Relaxed structures: Ti3Sn

Biaxial strain was applied to Ti3Sn in the (110) plane. Positive strain is tensile. The atoms and the rest of the lattice relaxed, so that the only stress is the imposed one.

Ti3Sn (Pm-3m), relaxed in rev-vdW-DF2 (VASP):
{"group": "Pm-3m", "cell": {"a": 4.134}, "sites": [["Sn", "1a", 0, 0, 0], ["Ti", "3c", 0, 0.5, 0.5]]}

Ti3Sn (Pm-3m), relaxed in MS-B86bl (VASP):
{"group": "Pm-3m", "cell": {"a": 4.161}, "sites": [["Sn", "1a", 0, 0, 0], ["Ti", "3c", 0, 0.5, 0.5]]}

Ti3Sn (Pm-3m), -2.4% biaxial strain in the (110) plane, relaxed in r2SCAN (our DFT code):
{"group": "Cmmm", "cell": {"a": 5.734, "b": 5.973, "c": 4.055}, "sites": [["Sn", "2a", 0, 0, 0], ["Ti", "2b", 0, 0.5, 0], ["Ti", "4f", 0.25, 0.25, 0.5]]}

Ti3Sn (Pm-3m), -2.4% biaxial strain in the (110) plane, relaxed in PBEsol (our DFT code):
{"group": "Cmmm", "cell": {"a": 5.676, "b": 5.926, "c": 4.014}, "sites": [["Sn", "2a", 0, 0, 0], ["Ti", "2b", 0, 0.5, 0], ["Ti", "4f", 0.25, 0.25, 0.5]]}

Ti3Sn (Pm-3m), -2.4% biaxial strain in the (110) plane, relaxed in rev-vdW-DF2 (VASP):
{"group": "Cmmm", "cell": {"a": 5.706, "b": 5.957, "c": 4.035}, "sites": [["Sn", "2a", 0, 0, 0], ["Ti", "2b", 0, 0.5, 0], ["Ti", "4f", 0.25, 0.25, 0.5]]}

Ti3Sn (Pm-3m), -2.4% biaxial strain in the (110) plane, relaxed in r2SCAN+SOC (our DFT code):
{"group": "Cmmm", "cell": {"a": 5.733, "b": 5.97, "c": 4.054}, "sites": [["Sn", "2a", 0, 0, 0], ["Ti", "2b", 0, 0.5, 0], ["Ti", "4f", 0.25, 0.25, 0.5]]}

Ti3Sn (Pm-3m), -2.4% biaxial strain in the (110) plane, relaxed in MS-B86bl (VASP):
{"group": "Cmmm", "cell": {"a": 5.743, "b": 5.983, "c": 4.061}, "sites": [["Sn", "2a", 0, 0, 0], ["Ti", "2b", 0, 0.5, 0], ["Ti", "4f", 0.25, 0.25, 0.5]]}

Ti3Sn (Pm-3m), -2.4% biaxial strain in the (110) plane, relaxed in HSE06 (our DFT code):
{"group": "Cmmm", "cell": {"a": 5.722, "b": 5.957, "c": 4.046}, "sites": [["Sn", "2a", 0, 0, 0], ["Ti", "2b", 0, 0.5, 0], ["Ti", "4f", 0.25, 0.25, 0.5]]}

Ti3Sn (Pm-3m), -2.4% biaxial strain in the (110) plane, relaxed in LDA (CP2K):
{"group": "Cmmm", "cell": {"a": 5.619, "b": 5.879, "c": 3.973}, "sites": [["Sn", "2a", 0, 0, 0], ["Ti", "2b", 0, 0.5, 0], ["Ti", "4f", 0.25, 0.25, 0.5]]}

Ti3Sn (Pm-3m), -1.2% biaxial strain in the (110) plane, relaxed in r2SCAN (our DFT code):
{"group": "Cmmm", "cell": {"a": 5.804, "b": 5.921, "c": 4.104}, "sites": [["Sn", "2a", 0, 0, 0], ["Ti", "2b", 0, 0.5, 0], ["Ti", "4f", 0.25, 0.25, 0.5]]}

Ti3Sn (Pm-3m), -1.2% biaxial strain in the (110) plane, relaxed in PBEsol (our DFT code):
{"group": "Cmmm", "cell": {"a": 5.746, "b": 5.867, "c": 4.063}, "sites": [["Sn", "2a", 0, 0, 0], ["Ti", "2b", 0, 0.5, 0], ["Ti", "4f", 0.25, 0.25, 0.5]]}

Ti3Sn (Pm-3m), -1.2% biaxial strain in the (110) plane, relaxed in rev-vdW-DF2 (VASP):
{"group": "Cmmm", "cell": {"a": 5.776, "b": 5.898, "c": 4.084}, "sites": [["Sn", "2a", 0, 0, 0], ["Ti", "2b", 0, 0.5, 0], ["Ti", "4f", 0.25, 0.25, 0.5]]}

Ti3Sn (Pm-3m), -1.2% biaxial strain in the (110) plane, relaxed in r2SCAN+SOC (our DFT code):
{"group": "Cmmm", "cell": {"a": 5.803, "b": 5.918, "c": 4.103}, "sites": [["Sn", "2a", 0, 0, 0], ["Ti", "2b", 0, 0.5, 0], ["Ti", "4f", 0.25, 0.25, 0.5]]}

Ti3Sn (Pm-3m), -1.2% biaxial strain in the (110) plane, relaxed in MS-B86bl (VASP):
{"group": "Cmmm", "cell": {"a": 5.813, "b": 5.929, "c": 4.111}, "sites": [["Sn", "2a", 0, 0, 0], ["Ti", "2b", 0, 0.5, 0], ["Ti", "4f", 0.25, 0.25, 0.5]]}

Ti3Sn (Pm-3m), -1.2% biaxial strain in the (110) plane, relaxed in HSE06 (our DFT code):
{"group": "Cmmm", "cell": {"a": 5.793, "b": 5.907, "c": 4.096}, "sites": [["Sn", "2a", 0, 0, 0], ["Ti", "2b", 0, 0.5, 0], ["Ti", "4f", 0.25, 0.25, 0.5]]}

Ti3Sn (Pm-3m), -1.2% biaxial strain in the (110) plane, relaxed in LDA (CP2K):
{"group": "Cmmm", "cell": {"a": 5.688, "b": 5.814, "c": 4.022}, "sites": [["Sn", "2a", 0, 0, 0], ["Ti", "2b", 0, 0.5, 0], ["Ti", "4f", 0.25, 0.25, 0.5]]}

Ti3Sn (Pm-3m), +1.2% biaxial strain in the (110) plane, relaxed in r2SCAN (our DFT code):
{"group": "Cmmm", "cell": {"a": 5.835, "b": 5.945, "c": 4.204}, "sites": [["Sn", "2a", 0, 0, 0], ["Ti", "2b", 0, 0.5, 0], ["Ti", "4f", 0.25, 0.25, 0.5]]}

Ti3Sn (Pm-3m), +1.2% biaxial strain in the (110) plane, relaxed in PBEsol (our DFT code):
{"group": "Cmmm", "cell": {"a": 5.77, "b": 5.886, "c": 4.162}, "sites": [["Sn", "2a", 0, 0, 0], ["Ti", "2b", 0, 0.5, 0], ["Ti", "4f", 0.25, 0.25, 0.5]]}

Ti3Sn (Pm-3m), +1.2% biaxial strain in the (110) plane, relaxed in rev-vdW-DF2 (VASP):
{"group": "Cmmm", "cell": {"a": 5.8, "b": 5.916, "c": 4.183}, "sites": [["Sn", "2a", 0, 0, 0], ["Ti", "2b", 0, 0.5, 0], ["Ti", "4f", 0.25, 0.25, 0.5]]}

Ti3Sn (Pm-3m), +1.2% biaxial strain in the (110) plane, relaxed in r2SCAN+SOC (our DFT code):
{"group": "Cmmm", "cell": {"a": 5.833, "b": 5.944, "c": 4.203}, "sites": [["Sn", "2a", 0, 0, 0], ["Ti", "2b", 0, 0.5, 0], ["Ti", "4f", 0.25, 0.25, 0.5]]}

Ti3Sn (Pm-3m), +1.2% biaxial strain in the (110) plane, relaxed in MS-B86bl (VASP):
{"group": "Cmmm", "cell": {"a": 5.843, "b": 5.954, "c": 4.21}, "sites": [["Sn", "2a", 0, 0, 0], ["Ti", "2b", 0, 0.5, 0], ["Ti", "4f", 0.25, 0.25, 0.5]]}

Ti3Sn (Pm-3m), +1.2% biaxial strain in the (110) plane, relaxed in HSE06 (our DFT code):
{"group": "Cmmm", "cell": {"a": 5.823, "b": 5.933, "c": 4.196}, "sites": [["Sn", "2a", 0, 0, 0], ["Ti", "2b", 0, 0.5, 0], ["Ti", "4f", 0.25, 0.25, 0.5]]}

Ti3Sn (Pm-3m), +1.2% biaxial strain in the (110) plane, relaxed in LDA (CP2K):
{"group": "Cmmm", "cell": {"a": 5.706, "b": 5.826, "c": 4.12}, "sites": [["Sn", "2a", 0, 0, 0], ["Ti", "2b", 0, 0.5, 0], ["Ti", "4f", 0.25, 0.25, 0.5]]}

Ti3Sn (Pm-3m), +2.4% biaxial strain in the (110) plane, relaxed in r2SCAN (our DFT code):
{"group": "Cmmm", "cell": {"a": 5.797, "b": 6.016, "c": 4.254}, "sites": [["Sn", "2a", 0, 0, 0], ["Ti", "2b", 0, 0.5, 0], ["Ti", "4f", 0.25, 0.25, 0.5]]}

Ti3Sn (Pm-3m), +2.4% biaxial strain in the (110) plane, relaxed in PBEsol (our DFT code):
{"group": "Cmmm", "cell": {"a": 5.729, "b": 5.955, "c": 4.211}, "sites": [["Sn", "2a", 0, 0, 0], ["Ti", "2b", 0, 0.5, 0], ["Ti", "4f", 0.25, 0.25, 0.5]]}

Ti3Sn (Pm-3m), +2.4% biaxial strain in the (110) plane, relaxed in rev-vdW-DF2 (VASP):
{"group": "Cmmm", "cell": {"a": 5.758, "b": 5.986, "c": 4.233}, "sites": [["Sn", "2a", 0, 0, 0], ["Ti", "2b", 0, 0.5, 0], ["Ti", "4f", 0.25, 0.25, 0.5]]}

Ti3Sn (Pm-3m), +2.4% biaxial strain in the (110) plane, relaxed in r2SCAN+SOC (our DFT code):
{"group": "Cmmm", "cell": {"a": 5.796, "b": 6.014, "c": 4.253}, "sites": [["Sn", "2a", 0, 0, 0], ["Ti", "2b", 0, 0.5, 0], ["Ti", "4f", 0.25, 0.25, 0.5]]}

Ti3Sn (Pm-3m), +2.4% biaxial strain in the (110) plane, relaxed in MS-B86bl (VASP):
{"group": "Cmmm", "cell": {"a": 5.806, "b": 6.025, "c": 4.26}, "sites": [["Sn", "2a", 0, 0, 0], ["Ti", "2b", 0, 0.5, 0], ["Ti", "4f", 0.25, 0.25, 0.5]]}

Ti3Sn (Pm-3m), +2.4% biaxial strain in the (110) plane, relaxed in HSE06 (our DFT code):
{"group": "Cmmm", "cell": {"a": 5.784, "b": 6.004, "c": 4.245}, "sites": [["Sn", "2a", 0, 0, 0], ["Ti", "2b", 0, 0.5, 0], ["Ti", "4f", 0.25, 0.25, 0.5]]}

Ti3Sn (Pm-3m), +2.4% biaxial strain in the (110) plane, relaxed in LDA (CP2K):
{"group": "Cmmm", "cell": {"a": 5.659, "b": 5.895, "c": 4.168}, "sites": [["Sn", "2a", 0, 0, 0], ["Ti", "2b", 0, 0.5, 0], ["Ti", "4f", 0.25, 0.25, 0.5]]}

Ti3Sn (Pm-3m), +2.4% biaxial strain in the (110) plane, other dimensions held, relaxed in r2SCAN (our DFT code):
{"group": "Cmmm", "cell": {"a": 5.875, "b": 6.016, "c": 4.254}, "sites": [["Sn", "2a", 0, 0, 0], ["Ti", "2b", 0, 0.5, 0], ["Ti", "4f", 0.25, 0.25, 0.5]]}

Ti3Sn (Pm-3m), +2.4% biaxial strain in the (110) plane, other dimensions held, relaxed in PBEsol (our DFT code):
{"group": "Cmmm", "cell": {"a": 5.816, "b": 5.955, "c": 4.211}, "sites": [["Sn", "2a", 0, 0, 0], ["Ti", "2b", 0, 0.5, 0], ["Ti", "4f", 0.25, 0.25, 0.5]]}

Ti3Sn (Pm-3m), +2.4% biaxial strain in the (110) plane, other dimensions held, relaxed in rev-vdW-DF2 (VASP):
{"group": "Cmmm", "cell": {"a": 5.846, "b": 5.986, "c": 4.233}, "sites": [["Sn", "2a", 0, 0, 0], ["Ti", "2b", 0, 0.5, 0], ["Ti", "4f", 0.25, 0.25, 0.5]]}

Ti3Sn (Pm-3m), +2.4% biaxial strain in the (110) plane, other dimensions held, relaxed in r2SCAN+SOC (our DFT code):
{"group": "Cmmm", "cell": {"a": 5.873, "b": 6.014, "c": 4.253}, "sites": [["Sn", "2a", 0, 0, 0], ["Ti", "2b", 0, 0.5, 0], ["Ti", "4f", 0.25, 0.25, 0.5]]}

Ti3Sn (Pm-3m), +2.4% biaxial strain in the (110) plane, other dimensions held, relaxed in MS-B86bl (VASP):
{"group": "Cmmm", "cell": {"a": 5.884, "b": 6.025, "c": 4.26}, "sites": [["Sn", "2a", 0, 0, 0], ["Ti", "2b", 0, 0.5, 0], ["Ti", "4f", 0.25, 0.25, 0.5]]}

Ti3Sn (Pm-3m), +2.4% biaxial strain in the (110) plane, other dimensions held, relaxed in HSE06 (our DFT code):
{"group": "Cmmm", "cell": {"a": 5.863, "b": 6.004, "c": 4.245}, "sites": [["Sn", "2a", 0, 0, 0], ["Ti", "2b", 0, 0.5, 0], ["Ti", "4f", 0.25, 0.25, 0.5]]}

Ti3Sn (Pm-3m), +2.4% biaxial strain in the (110) plane, other dimensions held, relaxed in LDA (CP2K):
{"group": "Cmmm", "cell": {"a": 5.757, "b": 5.895, "c": 4.168}, "sites": [["Sn", "2a", 0, 0, 0], ["Ti", "2b", 0, 0.5, 0], ["Ti", "4f", 0.25, 0.25, 0.5]]}
